Crystal record: KScFeCl6 (P312)

KScFeCl6 was derived from KScCoCl6 (P312) by replacing Co by Fe.

r2SCAN: meta-GGA DFT (our DFT code), gave the structure
G0W0@HSE06: many-body GW (VASP), at the r2SCAN geometry
PBEsol: plane-wave DFT (our DFT code), relaxed for itself

Computing times, on virtual CPUs of a shared Intel Xeon server
Method | k-points | One run
r2SCAN (our DFT code) | 5×5×4 | 94 s on 2 CPUs
PBEsol (our DFT code) | 5×5×4 | 2.3 min on 1 CPU
MS-B86bl (VASP) | 5×5×4 | not given
r2SCAN+rVV10 (our DFT code) | 5×5×4 | 2.8 min on 1 CPU
HSE06 (Quantum ESPRESSO) | 3×3×2 | not given
G0W0@HSE06 (VASP) | 2×2×2 | not given
PBEsol+DMFT (w2dynamics) | 6×6×6 | not given
One run is the wall time to compute the 9-atom cell from scratch, at fixed geometry with those k-points, plus any analysis of its bands, orbitals and charges, which differs between methods. DMFT's k-points and times are for primitive cells, which can have fewer atoms, and one run covers its bands and all the iterations of its loop.

The G0W0@HSE06 gap is rough, as its basis and k-mesh aren't fully converged. Bulk KScFeCl6 was computed with parallel spins. At its relaxed geometry under PBEsol, the lower of two antiparallel starts ends within 15 meV per magnetic atom, so the true order is left open.

{"space_group": "P312 (No. 149)", "abc_angstrom": [6.457, 6.457, 6.914], "angles": [90, 90, 120], "sites": [["Cl", "6l", 0.0018, 0.6317, 0.2955], ["K", "1a", 0, 0, 0], ["Sc", "1f", 0.6667, 0.3333, 0.5], ["Fe", "1d", 0.3333, 0.6667, 0.5]]}

Property | r2SCAN | G0W0@HSE06 | PBEsol
Band gap (eV) | 0.90 | 5.23 | 0.06
Formation energy (eV/atom) | −1.977 | n/a | −1.672
Spin moment per atom (μB) | 0.44 | n/a | 0.44
Volume per atom (Å³) | 27.74 | n/a | 27.07
Highest TO phonon at Γ (cm⁻¹) | 317 | n/a | 315

In r2SCAN the valence edge is mainly Fe d; the conduction edge is mainly Fe d. Local-orbital LDA in the program CP2K has no result, as it didn't converge within the allowed steps. The hybrid HISS in our DFT code has no result, as its electronic state failed the program's own checks. Dynamical mean-field theory (PBEsol+DMFT in w2dynamics; U = 7.2 eV and J = 0.82 eV on Fe d; a static U of 4 eV on Cl p) describes the paramagnet at 600 K. Such results depend on U and J, and a gap is typically 0.6 eV off. The paramagnet is an insulator, whose states are 94% Fe d just below the gap and 1% just above. It has a gap of about 1.9 eV and unscreened d moments of up to 3.9 μB.

At 0 K, r2SCAN finds it unstable, with imaginary vibration at the zone centre (down to 402i cm⁻¹).